Relaxed structures: SrTiO3

In SrTiO3, a fraction x of the Ti atoms was replaced by Sn. Every composition used one cell of 10 atoms with 2 of these sites, and the atoms and the lattice relaxed.

SrTiO3 (Pm-3m), relaxed in SCAN (VASP):
{"group": "Pm-3m", "cell": {"a": 3.911}, "sites": [["O", "3c", 0, 0.5, 0.5], ["Sr", "1a", 0, 0, 0], ["Ti", "1b", 0.5, 0.5, 0.5]]}

SrTiO3 (Pm-3m), relaxed in mBEEF (VASP):
{"group": "Pm-3m", "cell": {"a": 3.917}, "sites": [["O", "3c", 0, 0.5, 0.5], ["Sr", "1a", 0, 0, 0], ["Ti", "1b", 0.5, 0.5, 0.5]]}

Sr2TiSnO6 (Fm-3m), unstable to distortion according to a learned potential, relaxed in HSE06 (VASP):
{"group": "Fm-3m", "cell": {"a": 7.957}, "sites": [["O", "24e", 0, 0, 0.2442], ["Sn", "4b", 0, 0, 0.5], ["Sr", "8c", 0.25, 0.25, 0.25], ["Ti", "4a", 0, 0, 0]]}

Sr2TiSnO6 (Fm-3m), unstable to distortion according to a learned potential, relaxed in LDA (GPAW):
{"group": "Fm-3m", "cell": {"a": 7.875}, "sites": [["O", "24e", 0, 0, 0.2446], ["Sn", "4b", 0, 0, 0.5], ["Sr", "8c", 0.25, 0.25, 0.25], ["Ti", "4a", 0, 0, 0]]}

Sr2TiSnO6 (Fm-3m), unstable to distortion according to a learned potential, relaxed in SCAN (VASP):
{"group": "Fm-3m", "cell": {"a": 7.973}, "sites": [["O", "24e", 0, 0, 0.2446], ["Sn", "4b", 0, 0, 0.5], ["Sr", "8c", 0.25, 0.25, 0.25], ["Ti", "4a", 0, 0, 0]]}

Sr2TiSnO6 (Fm-3m), unstable to distortion according to a learned potential, relaxed in mBEEF (VASP):
{"group": "Fm-3m", "cell": {"a": 7.995}, "sites": [["O", "24e", 0, 0, 0.2443], ["Sn", "4b", 0, 0, 0.5], ["Sr", "8c", 0.25, 0.25, 0.25], ["Ti", "4a", 0, 0, 0]]}

Sr2TiSnO6 (Fm-3m), unstable to distortion according to a learned potential, relaxed in AM05 (SIESTA):
{"group": "Fm-3m", "cell": {"a": 7.996}, "sites": [["O", "24e", 0, 0, 0.2431], ["Sn", "4b", 0, 0, 0.5], ["Sr", "8c", 0.25, 0.25, 0.25], ["Ti", "4a", 0, 0, 0]]}

SrSnO3 (Pm-3m), relaxed in HSE06 (VASP):
{"group": "Pm-3m", "cell": {"a": 4.06}, "sites": [["O", "3c", 0, 0.5, 0.5], ["Sn", "1b", 0.5, 0.5, 0.5], ["Sr", "1a", 0, 0, 0]]}

SrSnO3 (Pm-3m), relaxed in mBEEF (VASP):
{"group": "Pm-3m", "cell": {"a": 4.075}, "sites": [["O", "3c", 0, 0.5, 0.5], ["Sn", "1b", 0.5, 0.5, 0.5], ["Sr", "1a", 0, 0, 0]]}

SrSnO3 (Pm-3m), relaxed in AM05 (SIESTA):
{"group": "Pm-3m", "cell": {"a": 4.091}, "sites": [["O", "3c", 0, 0.5, 0.5], ["Sn", "1b", 0.5, 0.5, 0.5], ["Sr", "1a", 0, 0, 0]]}
